Crystal record: Na6AsPSe8 (P-4)

This crystal was derived from Na3AsSe4 (P-421c; itself made from Na3PS4 by substitution) by replacing 50% of the As by P in an ordered pattern.

How was it computed?
Structure relaxed by PBEsol in the program GPAW. Also run on that structure: the hybrid HSE06@PBE (GPAW). Relaxed separately: the machine-learned potential PET-OMAD-S.

Computing times, on virtual CPUs of a shared server
Method | k-points | One run
PBEsol (GPAW) | 3×3×3 | 77 s on 2 CPUs
revTPSS (VASP) | 3×3×3 | not given
HSE06@PBE (GPAW) | 2×2×2 | 97 s on 4 CPUs
PET-OMAD-S | n/a | under 1 s on 1 CPU
One run is the wall time to compute the 16-atom cell from scratch, at fixed geometry with those k-points, plus any analysis of its bands, orbitals and charges, which differs between methods.

The formation energy's elemental references include orthorhombic P.

Where are the atoms?
data_Na6AsPSe8
_symmetry_space_group_name_H-M 'P-4'
_symmetry_Int_Tables_number 81
_cell_length_a 7.254
_cell_length_b 7.254
_cell_length_c 7.29
_cell_angle_alpha 90
_cell_angle_beta 90
_cell_angle_gamma 90
loop_
_atom_site_label
_atom_site_fract_x
_atom_site_fract_y
_atom_site_fract_z
Na1 0 0.5 0.4634
Na2 0.5 0 0.0367
Na3 0 0 0
Na4 0.5 0.5 0.5
P1 0 0 0.5
As1 0.5 0.5 0
Se1 0.3032 0.323 0.1853
Se2 0.168 0.1871 0.6763

What does the calculation predict?
Band gap (eV): PBEsol gives 0.59, HSE06@PBE gives 1.51
Formation energy (eV/atom): PBEsol gives −0.711, PET-OMAD-S gives −0.709
Volume per atom (Å³): PBEsol gives 23.98, PET-OMAD-S gives 23.99
Bulk modulus (GPa): PBEsol gives 23, PET-OMAD-S gives 21

In PBEsol the gap is direct; the valence edge is mainly Se p; the conduction edge is mainly Se p and As s. Local-orbital revPBE in the program SIESTA disagrees on the volume per atom, giving 27.17 Å³.

What is known of its stability?
At 0 K, PBEsol finds no imaginary vibration at the zone centre.